Relaxed structures: InBiO4

In InBiO4, a fraction x of the Bi atoms was replaced by Sb. Every composition used one cell of 12 atoms with 2 of these sites, and the atoms and the lattice relaxed.

InBiO4 (Cmmm), relaxed in PBEsol (VASP):
{"group": "Cmmm", "cell": {"a": 6.807, "b": 7.067, "c": 3.359}, "sites": [["Bi", "2a", 0, 0, 0], ["In", "2c", 0, 0.5, 0.5], ["O", "4g", 0.1955, 0.5, 0], ["O", "4j", 0, 0.1911, 0.5]]}

In2BiSbO8 (Immm), relaxed in PBEsol (VASP):
{"group": "Immm", "cell": {"a": 6.568, "b": 6.733, "c": 7.011}, "sites": [["Bi", "2b", 0, 0.5, 0.5], ["In", "4f", 0.2474, 0.5, 0], ["O", "4g", 0, 0.295, 0], ["O", "4h", 0, 0.197, 0.5], ["O", "8m", 0.2372, 0, 0.1869], ["Sb", "2a", 0, 0, 0]]}
